Sc3In2Ga (P4/mmm)

This crystal was built from Sc3In2Al (P4/mmm) by replacing Al by Ga.

Method
Structure relaxed by r2SCAN in our DFT code. Relaxed separately: the hybrid HSE06 (our DFT code), PBEsol (our DFT code) and the machine-learned potential PET-OMAD-S.

Computing times, on virtual CPUs of a shared AMD EPYC server
Method | k-points | One run
r2SCAN (our DFT code) | 12×12×3 | 45 s on 1 CPU
r2SCAN (VASP) | 12×12×3 | not given
PBEsol (our DFT code) | 12×12×3 | 30 s on 1 CPU
SCAN (VASP) | 12×12×3 | not given
HSE06 (our DFT code) | 10×10×3 | 60 s on 4 CPUs
PET-OMAD-S | n/a | under 1 s on 1 CPU
One run is the wall time to compute the 6-atom cell from scratch, at fixed geometry with those k-points, plus any analysis of its bands, orbitals and charges, which differs between methods.

HSE06 tends to make a metal's bands too wide and its moments too large, so a GGA is often nearer to measurement. The density of states is a broadened average over interpolated bands, and can be 20% or more from the value at the Fermi level itself.

Properties
Formation energy (eV/atom): r2SCAN gives −0.582, HSE06 gives −0.553, PBEsol gives −0.543, PET-OMAD-S gives −0.551
Volume per atom (Å³): r2SCAN gives 21.04, HSE06 gives 21.12, PBEsol gives 20.41, PET-OMAD-S gives 20.38
Bulk modulus (GPa): HSE06 gives 74, PBEsol gives 77, PET-OMAD-S gives 72
Density of states at E_F (states/eV per atom): r2SCAN gives 0.76, HSE06 gives 0.54, PBEsol gives 0.87
Shear modulus (GPa): PBEsol gives 41, PET-OMAD-S gives 43
Debye temperature from elasticity (K): PBEsol gives 321, PET-OMAD-S gives 326
Highest phonon at Γ (cm⁻¹): r2SCAN gives 215, HSE06 gives 217, PBEsol gives 214, PET-OMAD-S gives 217

It has no band gap in r2SCAN, and the states at the Fermi level are mainly Sc d. It has none in HSE06 either.

Stability
At 0 K, r2SCAN finds no imaginary vibration at the zone centre.

Structure
Tetragonal, P4/mmm (No. 123), with a = 3.183 Å, c = 12.458 Å
Ga 1d (1/2, 1/2, 1/2)
Sc 1a (0, 0, 0), 2g (0, 0, 0.3503)
In 2h (1/2, 1/2, 0.1734)